Relaxed structures: SnGeSTe

Films of SnGeSTe with (11-20) faces were cut to different thicknesses. Each has the bulk's composition, and bare surfaces. The in-plane lattice was held at the bulk's, and all atoms relaxed.

SnGeSTe (R3m), relaxed in PBEsol (GPAW):
{"group": "R3m", "cell": {"a": 4.105, "c": 20.471}, "sites": [["Ge", "3a", 0, 0, 0.5023], ["S", "3a", 0, 0, 0.7541], ["Sn", "3a", 0, 0, 0.02], ["Te", "3a", 0, 0, 0.2446]]}

SnGeSTe (R3m), relaxed in LDA (CP2K):
{"group": "R3m", "cell": {"a": 4.083, "c": 20.488}, "sites": [["Ge", "3a", 0, 0, 0.5031], ["S", "3a", 0, 0, 0.7531], ["Sn", "3a", 0, 0, 0.0206], ["Te", "3a", 0, 0, 0.2442]]}

The (11-20) surface of SnGeSTe (R3m), 4.2 Å film, relaxed in PBEsol (GPAW):
8
Lattice="7.2222 -0.0417 0 -2.2944 6.7298 0 0 0 15.0781" pbc="T T F"
Te 3.644 5.071 6.521
Sn -0.845 3.288 6.561
Ge 3.657 0.009 6.673
S 1.341 1.803 6.995
S 0.194 5.168 8.083
Ge 2.51 3.374 8.405
Sn -1.992 6.653 8.517
Te 4.792 1.706 8.557

The (11-20) surface of SnGeSTe (R3m), 4.2 Å film, relaxed in LDA (CP2K):
8
Lattice="7.2249 -0.0275 0 -2.2823 6.6941 0 0 0 15.0781" pbc="T T F"
Te 3.644 5.058 6.528
Sn -0.827 3.247 6.568
Ge 3.666 0.019 6.656
S 1.339 1.814 7.038
S 0.198 5.161 8.04
Ge 2.525 3.366 8.422
Sn -1.969 6.594 8.51
Te 4.785 1.711 8.55

The (11-20) surface of SnGeSTe (R3m), 6.2 Å film, relaxed in PBEsol (GPAW):
12
Lattice="7.2222 -0.0417 0 -2.2944 6.7298 0 0 0 17.1561" pbc="T T F"
Te 3.529 5.068 6.451
Sn -0.635 3.403 6.553
S 1.245 1.864 6.81
Ge 1.442 6.502 6.785
Sn 0.158 0.089 8.578
Te 4.855 1.78 8.578
Ge 2.383 3.34 8.578
S 0.248 5.089 8.578
S 1.245 1.864 10.346
Ge 1.442 6.502 10.371
Sn -0.635 3.403 10.603
Te 3.529 5.068 10.705

The (11-20) surface of SnGeSTe (R3m), 6.2 Å film, relaxed in LDA (CP2K):
12
Lattice="7.2249 -0.0275 0 -2.2823 6.6941 0 0 0 17.1561" pbc="T T F"
Te 3.525 5.06 6.456
Sn -0.609 3.367 6.559
S 1.246 1.86 6.826
Ge 1.453 6.482 6.783
Sn 0.154 0.067 8.578
Te 4.86 1.785 8.578
Ge 2.396 3.332 8.578
S 0.257 5.082 8.578
S 1.246 1.86 10.33
Ge 1.453 6.482 10.373
Sn -0.609 3.367 10.597
Te 3.525 5.06 10.7

The (11-20) surface of SnGeSTe (R3m), 8.3 Å film, relaxed in PBEsol (GPAW):
16
Lattice="7.2222 -0.0417 0 -2.2944 6.7298 0 0 0 19.2342" pbc="T T F"
Te 3.62 5.051 6.44
Sn -0.724 3.417 6.586
Ge 1.319 6.562 6.747
S 1.341 1.832 6.806
Ge 2.485 3.362 8.329
Sn 0.257 0.009 8.403
Te 4.793 1.708 8.436
S 0.211 5.132 8.398
S 1.359 1.767 10.836
Sn -0.89 3.373 10.832
Te 3.646 5.072 10.799
Ge 3.633 -0.003 10.905
S 0.193 5.197 12.428
Ge 2.466 3.197 12.487
Sn 0.423 0.052 12.648
Te 4.767 1.686 12.794

The (11-20) surface of SnGeSTe (R3m), 8.3 Å film, relaxed in LDA (CP2K):
16
Lattice="7.2249 -0.0275 0 -2.2823 6.6941 0 0 0 19.2342" pbc="T T F"
Te 3.62 5.036 6.463
Sn -0.708 3.391 6.612
S 1.339 1.838 6.845
Ge 1.338 6.531 6.766
Ge 2.497 3.337 8.345
Sn 0.262 -0.001 8.406
Te 4.798 1.715 8.442
S 0.215 5.125 8.405
S 1.356 1.778 10.829
Sn -0.88 3.346 10.828
Te 3.657 5.062 10.792
Ge 3.638 -0.01 10.889
S 0.198 5.185 12.389
Ge 2.479 3.184 12.468
Sn 0.433 0.044 12.622
Te 4.761 1.689 12.771
